Crystal record: WPdCo (Cmcm)

WPdCo was derived from WPdNi (Cmcm) by replacing Ni by Co.

How was it computed?
Our DFT code relaxed the cell in r2SCAN, with our DFT code's soft PAW datasets, plane waves to 500 eV, Gaussian smearing of 0.1 eV. That geometry also served for RPA@r2SCAN (VASP). A copy was also relaxed with PBEsol (our DFT code).

Computing times, on virtual CPUs of a shared AMD EPYC server
Method | k-points | One run
r2SCAN (our DFT code) | 13×8×13 | 1.9 min on 1 CPU
PBEsol (our DFT code) | 13×8×13 | 80 s on 1 CPU
r2SCAN (our DFT code, second run) | 13×8×13 | 72 s on 1 CPU
RPA@r2SCAN (VASP) | n/a | not given
One run is the wall time to compute the 6-atom cell from scratch, at fixed geometry with those k-points, plus any analysis of its bands, orbitals and charges, which differs between methods. The RPA's time for a cell covers about twenty starts of its program, on the primitive cell and several k-meshes, which count as one run.

The properties listed below are for a state with no moment on Co. The RPA's numerical error is about 5 meV per atom in a crystal with a clear gap and 15 in one without, or at times three times that, so it doesn't resolve smaller differences. Its formation energies count from magnetic elements whose own energies can be 0.1 to 0.2 eV per atom off. The density of states is a broadened average over interpolated bands, and can be 20% or more from the value at the Fermi level itself.

Where are the atoms?
The crystal is orthorhombic, Cmcm (No. 63), with a = 2.696 Å, b = 13.868 Å, c = 4.276 Å. Its sites are Co 4c (0, 0.5513, 1/4); Pd 4c (0, 0.2179, 1/4); W 4c (0, 0.1008, 3/4).

What is known of its stability?
At 0 K, r2SCAN finds no imaginary vibration at the zone centre. In r2SCAN it is unstable against its elements.

What does the calculation predict?
Formation energy (eV/atom): r2SCAN gives 0.070, PBEsol gives −0.080, RPA@r2SCAN gives 0.016
Volume per atom (Å³): r2SCAN gives 13.32, PBEsol gives 13.16
Bulk modulus (GPa): PBEsol gives 284
Density of states at E_F (states/eV per atom): r2SCAN gives 0.73, PBEsol gives 0.77
Shear modulus (GPa): PBEsol gives 115
Debye temperature from elasticity (K): PBEsol gives 395

It has no band gap in r2SCAN, and the states at the Fermi level are mainly Co d and W d. The force field EAM has no result, as it relaxes the parent to another structure.